Relaxed structures from a DFT study of Co on Ga's site in GaP (F-43m)

They can include metastable forms, forms that only their symmetry keeps from distorting, and reference structures, such as a clean host or a free molecule. Many lattices were held, and may come from another functional.

A supercell with the defect (1 Co, 31 Ga and 32 P atoms, charge -1, net moment 3 μB), relaxed in r2SCAN:
64
Lattice="0 10.9335 0 -10.9335 0 0 0 0 10.9335" pbc="T T T"
Ga -5.467 -0.001 0.001
Co -0.001 -0.001 0.001
Ga -8.224 2.709 0.024
Ga -5.467 5.466 0.001
Ga -0.001 5.466 0.001
Ga -2.711 8.223 0.024
P -9.613 1.32 1.319
P -1.319 9.615 1.319
P -4.092 1.366 1.365
P -6.835 4.098 1.364
P -1.364 4.094 1.364
P -9.568 6.841 1.365
P -4.097 6.836 1.364
P -6.84 9.569 1.365
Ga -8.224 0.022 2.711
Ga -10.911 2.709 2.711
Ga -5.466 2.728 2.729
Ga -8.205 5.467 2.73
Ga -2.729 5.465 2.729
Ga -5.469 8.204 2.73
Ga -0.024 8.223 2.711
Ga -2.71 10.91 2.71
P -6.835 1.365 4.097
P -1.365 1.366 4.092
P -9.568 4.098 4.097
P -4.098 4.1 4.098
P -6.834 6.835 4.098
P -1.364 6.836 4.097
P -9.568 9.569 4.092
P -4.097 9.57 4.097
Ga -5.467 -0.001 5.467
Ga -0.001 -0.001 5.467
Ga -8.205 2.728 5.469
Ga -2.73 2.728 5.466
Ga -5.467 5.466 5.467
Ga -0.001 5.466 5.467
Ga -8.205 8.204 5.466
Ga -2.73 8.204 5.469
P -9.568 1.366 6.84
P -4.097 1.365 6.835
P -6.834 4.1 6.834
P -1.364 4.098 6.835
P -9.568 6.836 6.835
P -4.098 6.835 6.834
P -6.835 9.57 6.835
P -1.365 9.569 6.84
Ga -2.711 0.022 8.224
Ga -5.469 2.728 8.205
Ga -0.024 2.709 8.224
Ga -8.205 5.465 8.205
Ga -2.73 5.467 8.205
Ga -10.911 8.223 8.224
Ga -5.466 8.204 8.205
Ga -8.224 10.91 8.224
P -1.319 1.32 9.613
P -6.84 1.366 9.568
P -9.568 4.094 9.568
P -4.097 4.098 9.568
P -6.835 6.836 9.568
P -1.365 6.841 9.568
P -9.613 9.614 9.613
P -4.092 9.569 9.568
Ga -2.71 2.709 10.911
Ga -8.224 8.223 10.911

A supercell with the defect (1 Co, 107 Ga and 108 P atoms, charge -1, net moment 3 μB), relaxed in r2SCAN:
216
Lattice="0 16.4002 0 -16.4002 0 0 0 0 16.4002" pbc="T T T"
Ga -10.945 0 0
Ga -5.455 0 0
Ga -13.693 2.707 0.025
Ga -8.2 2.731 0
Ga -10.938 5.462 0.003
Ga 0 5.456 0
Ga -13.669 8.2 0
Ga -8.2 8.2 0.001
Ga -2.731 8.2 0
Ga -5.462 10.938 0.002
Ga 0 10.945 0
Ga -8.2 13.669 0
Ga -2.706 13.694 0.025
P -15.082 1.318 1.319
P -1.316 15.084 1.316
P -9.569 1.366 1.366
P -4.09 1.365 1.365
P -12.304 4.096 1.364
P -6.832 4.098 1.367
P -1.365 4.09 1.365
P -15.034 6.831 1.366
P -9.567 6.833 1.366
P -4.098 6.832 1.367
P -12.302 9.568 1.367
P -6.832 9.568 1.366
P -1.366 9.569 1.366
P -15.035 12.311 1.365
P -9.568 12.302 1.367
P -4.095 12.305 1.363
P -12.31 15.035 1.365
P -6.831 15.034 1.366
Ga -13.693 0.024 2.707
Ga -8.2 0 2.731
Ga -16.376 2.707 2.707
Ga -10.939 2.733 2.733
Ga -5.458 2.726 2.726
Ga -13.667 5.461 2.733
Ga -8.199 5.465 2.732
Ga -2.726 5.458 2.726
Ga -10.935 8.201 2.732
Ga -5.465 8.2 2.732
Ga 0 8.2 2.731
Ga -13.674 10.942 2.726
Ga -8.2 10.936 2.732
Ga -2.732 10.94 2.732
Ga -10.942 13.674 2.726
Ga -5.46 13.668 2.733
Ga -0.025 13.694 2.706
Ga -2.706 16.376 2.706
P -12.304 1.364 4.096
P -6.832 1.367 4.098
P -1.365 1.365 4.09
P -15.036 4.096 4.096
P -9.567 4.099 4.099
P -4.098 4.098 4.098
P -12.301 6.833 4.1
P -6.833 6.833 4.099
P -1.367 6.832 4.098
P -15.034 9.569 4.098
P -9.567 9.568 4.099
P -4.099 9.567 4.099
P -12.302 12.302 4.098
P -6.833 12.301 4.099
P -1.363 12.305 4.095
P -15.035 15.035 4.09
P -9.568 15.034 4.098
P -4.095 15.037 4.095
Ga -10.938 0.002 5.463
Ga 0 0 5.455
Ga -13.667 2.733 5.462
Ga -8.199 2.732 5.465
Ga -2.726 2.726 5.458
Ga -16.398 5.463 5.463
Ga -10.934 5.466 5.466
Ga -5.464 5.464 5.464
Ga -13.669 8.201 5.465
Ga -8.2 8.2 5.466
Ga -2.732 8.2 5.465
Ga -10.936 10.936 5.464
Ga -5.465 10.935 5.465
Ga -0.002 10.938 5.462
Ga -13.674 13.674 5.458
Ga -8.2 13.669 5.465
Ga -2.732 13.668 5.461
Ga -5.462 16.398 5.462
P -15.034 1.366 6.831
P -9.567 1.366 6.833
P -4.098 1.367 6.832
P -12.301 4.099 6.834
P -6.833 4.1 6.833
P -1.367 4.098 6.832
P -15.034 6.833 6.833
P -9.567 6.833 6.833
P -4.099 6.833 6.833
P -12.301 9.567 6.833
P -6.833 9.567 6.833
P -1.366 9.568 6.832
P -15.034 12.302 6.831
P -9.567 12.301 6.833
P -4.099 12.301 6.833
P -12.302 15.033 6.832
P -6.832 15.034 6.832
P -1.366 15.034 6.831
Ga -13.669 0 8.2
Ga -8.2 -0.001 8.2
Ga -2.731 0 8.2
Ga -10.936 2.731 8.201
Ga -5.465 2.732 8.199
Ga 0 2.731 8.2
Ga -13.669 5.464 8.201
Ga -8.2 5.465 8.2
Ga -2.732 5.465 8.199
Ga -10.935 8.2 8.2
Ga -5.466 8.2 8.2
Ga -0.001 8.2 8.2
Ga -13.669 10.935 8.199
Ga -8.2 10.935 8.2
Ga -2.732 10.936 8.2
Ga -10.935 13.668 8.199
Ga -5.465 13.668 8.2
Ga 0 13.669 8.2
P -12.302 1.366 9.569
P -6.833 1.366 9.567
P -1.366 1.366 9.569
P -15.034 4.098 9.569
P -9.568 4.099 9.568
P -4.1 4.1 9.567
P -12.301 6.833 9.568
P -6.833 6.833 9.567
P -1.366 6.833 9.567
P -15.034 9.567 9.567
P -9.567 9.567 9.567
P -4.099 9.568 9.567
P -12.301 12.301 9.567
P -6.833 12.301 9.567
P -1.367 12.302 9.568
P -15.034 15.034 9.569
P -9.567 15.034 9.567
P -4.098 15.034 9.568
Ga -5.463 0.002 10.938
Ga 0 0 10.945
Ga -13.675 2.726 10.943
Ga -8.201 2.731 10.936
Ga -2.733 2.733 10.939
Ga -10.937 5.463 10.937
Ga -5.466 5.466 10.934
Ga -0.003 5.462 10.938
Ga -13.669 8.199 10.936
Ga -8.2 8.2 10.935
Ga -2.732 8.201 10.935
Ga -16.398 10.938 10.938
Ga -10.934 10.934 10.934
Ga -5.464 10.936 10.936
Ga -13.667 13.667 10.939
Ga -8.199 13.668 10.935
Ga -2.726 13.674 10.942
Ga -10.938 16.398 10.938
P -15.036 1.364 12.311
P -9.569 1.366 12.302
P -4.096 1.364 12.304
P -12.303 4.098 12.303
P -6.834 4.099 12.301
P -1.364 4.096 12.304
P -15.034 6.831 12.302
P -9.568 6.833 12.301
P -4.1 6.833 12.301
P -12.301 9.566 12.301
P -6.833 9.567 12.301
P -1.367 9.568 12.302
P -15.036 12.304 12.304
P -9.567 12.301 12.301
P -4.098 12.302 12.302
P -12.304 15.036 12.304
P -6.832 15.033 12.302
P -1.365 15.035 12.31
Ga -8.2 0 13.669
Ga -2.707 0.024 13.693
Ga -10.943 2.726 13.675
Ga -5.462 2.733 13.667
Ga -0.026 2.707 13.693
Ga -13.675 5.457 13.675
Ga -8.201 5.464 13.669
Ga -2.733 5.461 13.667
Ga -10.936 8.199 13.669
Ga -5.465 8.201 13.669
Ga 0 8.2 13.669
Ga -13.667 10.938 13.667
Ga -8.199 10.935 13.669
Ga -2.726 10.942 13.674
Ga -16.376 13.693 13.693
Ga -10.939 13.667 13.667
Ga -5.458 13.674 13.674
Ga -13.693 16.375 13.693
P -12.311 1.364 15.036
P -6.831 1.366 15.034
P -15.036 4.089 15.036
P -9.569 4.098 15.034
P -4.096 4.096 15.036
P -12.302 6.831 15.034
P -6.833 6.833 15.034
P -1.366 6.831 15.034
P -15.034 9.569 15.034
P -9.567 9.567 15.034
P -4.098 9.569 15.034
P -12.304 12.304 15.036
P -6.831 12.302 15.034
P -1.365 12.311 15.035
P -9.569 15.034 15.034
P -4.09 15.035 15.035
P -1.32 1.318 15.082
P -15.082 15.081 15.082
Co -16.398 0.003 16.397
Ga -2.707 2.707 16.376
Ga -5.463 5.463 16.398
Ga -10.938 10.938 16.398
Ga -13.693 13.693 16.376

A supercell with the defect (1 Co, 31 Ga and 32 P atoms, charge -1, net moment 3 μB), relaxed in HSE06 with r2SCAN's correction to the forces for the k-mesh:
64
Lattice="0 10.9251 0 -10.9251 0 0 0 0 10.9251" pbc="T T T"
Ga -5.463 -0.001 0.001
Ga -8.21 2.715 0.023
Ga -0.001 5.462 0.001
Ga -2.718 8.207 0.024
Co -0.004 10.921 0.004
P -9.581 1.344 1.342
P -1.348 9.577 1.348
P -4.089 1.365 1.364
P -6.826 4.099 1.363
P -1.364 4.09 1.364
P -9.56 6.836 1.364
P -4.099 6.826 1.365
P -6.835 9.561 1.364
Ga -8.211 0.024 2.715
Ga -10.901 2.715 2.715
Ga -5.461 2.727 2.727
Ga -8.198 5.464 2.727
Ga -2.727 5.459 2.727
Ga -5.466 8.198 2.727
Ga -0.024 8.207 2.718
Ga -2.718 10.901 2.718
P -6.826 1.365 4.097
P -1.364 1.365 4.09
P -9.56 4.099 4.097
P -4.095 4.096 4.095
P -6.829 6.83 4.095
P -1.364 6.826 4.099
P -9.56 9.561 4.09
P -4.099 9.561 4.099
Ga -5.463 0.001 5.463
Ga -0.001 -0.001 5.463
Ga -8.198 2.727 5.464
Ga -2.727 2.727 5.461
Ga -10.924 5.462 5.463
Ga -5.463 5.462 5.463
Ga -8.198 8.198 5.461
Ga -2.727 8.198 5.466
P -9.56 1.366 6.833
P -4.097 1.365 6.826
P -6.829 4.097 6.829
P -1.363 4.099 6.826
P -9.56 6.828 6.826
P -4.095 6.83 6.829
P -6.826 9.562 6.826
P -1.364 9.561 6.835
Ga -2.715 0.024 8.211
Ga -5.464 2.727 8.198
Ga -0.023 2.715 8.21
Ga -8.198 5.461 8.198
Ga -2.727 5.464 8.198
Ga -10.901 8.21 8.21
Ga -5.461 8.198 8.198
Ga -8.21 10.902 8.21
P -1.342 1.344 9.581
P -6.833 1.366 9.56
P -9.56 4.092 9.56
P -4.097 4.099 9.56
P -6.826 6.828 9.56
P -1.364 6.836 9.56
P -9.581 9.583 9.581
P -4.09 9.561 9.56
Ga -2.715 2.715 10.901
Ga -5.463 5.462 10.924
Ga -8.21 8.21 10.901

A supercell with the defect (1 Co, 31 Ga and 32 P atoms, charge -1, net moment 3 μB), relaxed in PBEsol with r2SCAN's correction to the forces for the k-mesh:
64
Lattice="0 10.9486 0 -10.9486 0 0 0 0 10.9486" pbc="T T T"
Ga -5.475 0 0
Ga -8.247 2.702 0.028
Ga -5.475 5.474 0.004
Ga 0 5.474 0
Ga -2.702 8.246 0.023
P -9.663 1.285 1.288
P -1.28 9.668 1.28
P -4.096 1.368 1.365
P -6.85 4.099 1.366
P -1.365 4.098 1.365
P -9.581 6.853 1.365
P -4.096 6.852 1.363
P -6.851 9.583 1.366
Ga -8.244 0.024 2.705
Ga -10.925 2.705 2.705
Ga -5.474 2.731 2.734
Ga -8.217 5.475 2.734
Ga -2.732 5.473 2.732
Ga -5.475 8.216 2.733
Ga -0.023 8.246 2.702
Ga -2.702 10.926 2.702
P -6.849 1.366 4.1
P -1.365 1.368 4.096
P -9.583 4.1 4.1
P -4.103 4.106 4.103
P -6.843 6.846 4.103
P -1.363 6.852 4.096
P -9.581 9.583 4.096
P -4.096 9.586 4.096
Ga 0 0 5.475
Ga -8.218 2.731 5.478
Ga -2.734 2.731 5.474
Ga -5.475 5.474 5.475
Ga -0.004 5.474 5.475
Ga -8.217 8.215 5.474
Ga -2.733 8.216 5.475
Ga -5.475 10.945 5.475
P -4.1 1.366 6.849
P -6.844 4.105 6.844
P -1.366 4.099 6.85
P -9.583 6.848 6.849
P -4.103 6.846 6.843
P -6.85 9.583 6.85
P -9.582 1.366 6.853
P -1.366 9.583 6.851
Ga -2.705 0.024 8.244
Ga -5.478 2.731 8.218
Ga -0.028 2.702 8.247
Ga -8.218 5.47 8.218
Ga -2.734 5.475 8.217
Ga -10.925 8.243 8.244
Ga -5.474 8.215 8.217
Ga -8.247 10.921 8.247
P -6.854 1.366 9.582
P -9.582 4.095 9.582
P -4.1 4.1 9.583
P -6.849 6.848 9.583
P -1.365 6.853 9.581
P -4.096 9.583 9.581
P -1.288 1.285 9.663
P -9.663 9.661 9.663
Co -10.947 0.002 10.947
Ga -2.705 2.705 10.925
Ga -8.244 8.243 10.925
